Relaxed structures: FeCo2Ni

Biaxial strain was applied to FeCo2Ni in the (100) plane. Positive strain is tensile. The atoms and the rest of the lattice relaxed, so that the only stress is the imposed one.

FeCo2Ni (P4/mmm), -1% biaxial strain in the (100) plane, spin-polarized, relaxed in PBEsol (VASP):
{"group": "Pmmm", "cell": {"a": 3.438, "b": 3.468, "c": 3.517}, "sites": [["Co", "1b", 0.5, 0, 0], ["Co", "1c", 0, 0, 0.5], ["Fe", "1h", 0.5, 0.5, 0.5], ["Ni", "1e", 0, 0.5, 0]]}

FeCo2Ni (P4/mmm), -0.5% biaxial strain in the (100) plane, spin-polarized, relaxed in PBEsol (VASP):
{"group": "Pmmm", "cell": {"a": 3.456, "b": 3.486, "c": 3.495}, "sites": [["Co", "1b", 0.5, 0, 0], ["Co", "1c", 0, 0, 0.5], ["Fe", "1h", 0.5, 0.5, 0.5], ["Ni", "1e", 0, 0.5, 0]]}

FeCo2Ni (P4/mmm), +0.5% biaxial strain in the (100) plane, spin-polarized, relaxed in PBEsol (VASP):
{"group": "Pmmm", "cell": {"a": 3.451, "b": 3.49, "c": 3.521}, "sites": [["Co", "1b", 0.5, 0, 0], ["Co", "1e", 0, 0.5, 0], ["Fe", "1h", 0.5, 0.5, 0.5], ["Ni", "1c", 0, 0, 0.5]]}

FeCo2Ni (P4/mmm), +1% biaxial strain in the (100) plane, spin-polarized, relaxed in PBEsol (VASP):
{"group": "Pmmm", "cell": {"a": 3.429, "b": 3.508, "c": 3.538}, "sites": [["Co", "1b", 0.5, 0, 0], ["Co", "1e", 0, 0.5, 0], ["Fe", "1h", 0.5, 0.5, 0.5], ["Ni", "1c", 0, 0, 0.5]]}

FeCo2Ni (P4/mmm), +1% biaxial strain in the (100) plane, other dimensions held, spin-polarized, relaxed in PBEsol (VASP):
{"group": "Pmmm", "cell": {"a": 3.473, "b": 3.508, "c": 3.538}, "sites": [["Co", "1b", 0.5, 0, 0], ["Co", "1e", 0, 0.5, 0], ["Fe", "1h", 0.5, 0.5, 0.5], ["Ni", "1c", 0, 0, 0.5]]}
